BeInAlS4 (I-4)

BeInAlS4 was built from BeGaAlSe4 (I-4) by replacing Ga by In, then replacing Se by S.

Method
Our DFT code relaxed the cell in r2SCAN, with our DFT code's soft PAW datasets, plane waves to 500 eV, Gaussian smearing of 0.02 eV. A copy was also relaxed with the hybrid HSE06 (VASP), PBEsol (our DFT code) and the machine-learned potential MACE-MPA-0.

Computing times, on virtual CPUs of a shared AMD EPYC server
Method | k-points | One run
r2SCAN (our DFT code) | 6×6×6 | 53 s on 1 CPU
PBEsol (our DFT code) | 6×6×6 | 29 s on 1 CPU
r2SCAN+rVV10 (our DFT code) | 6×6×6 | 32 s on 1 CPU
mBEEF (VASP) | 6×6×6 | not given
RS-DDH (our DFT code) | 4×4×4 | 62 s on 1 CPU
HSE06 (VASP) | 3×3×3 | not given
MACE-MPA-0 | n/a | under 1 s on 1 CPU
One run is the wall time to compute the 7-atom cell from scratch, at fixed geometry with those k-points, plus any analysis of its bands, orbitals and charges, which differs between methods. One run of RS-DDH (our DFT code) leaves out the run for its permittivity. Semilocal runs correct the energies, forces and stresses of HSE06 (VASP) for a coarse k-mesh, and a single run's time leaves them out.

The formation energy's elemental references include the S8 molecule. The HSE06 k-mesh is coarse, which can put its gap about 0.05 eV off.

Structure
Tetragonal, I-4 (No. 82), with a = 5.402 Å, c = 10.063 Å
Be 2a (0, 0, 0)
Al 2c (0, 1/2, 1/4)
In 2d (1/2, 0, 1/4)
S 8g (0.218, 0.252, 0.1114)

Be has 4 S at 2.12 Å; Al has 4 S at 2.26 Å; In has 4 S at 2.48 Å.

Stability
At 0 K, r2SCAN finds no imaginary vibration at the zone centre.

Properties
Property | r2SCAN | HSE06 | PBEsol | MACE-MPA-0
Band gap (eV) | 2.83 | 3.49 | 2.30 | n/a
Formation energy (eV/atom) | −1.089 | −1.001 | −0.908 | −0.883
Volume per atom (Å³) | 20.97 | 20.91 | 20.47 | 21.48
Mean static permittivity | 8.3 | n/a | 9.0 | n/a
Bulk modulus (GPa) | n/a | n/a | 51 | 52
Harmonic-mean electron mass (m_e) | 0.291 | 0.280 | 0.264 | n/a
Long-wavelength refractive index | 2.25 | n/a | 2.40 | n/a
Shear modulus (GPa) | n/a | n/a | 29 | 26
Debye temperature from elasticity (K) | n/a | n/a | 360 | 347

In r2SCAN the gap is nearly direct; the valence edge is mainly S p; the conduction edge is mainly In s and S p.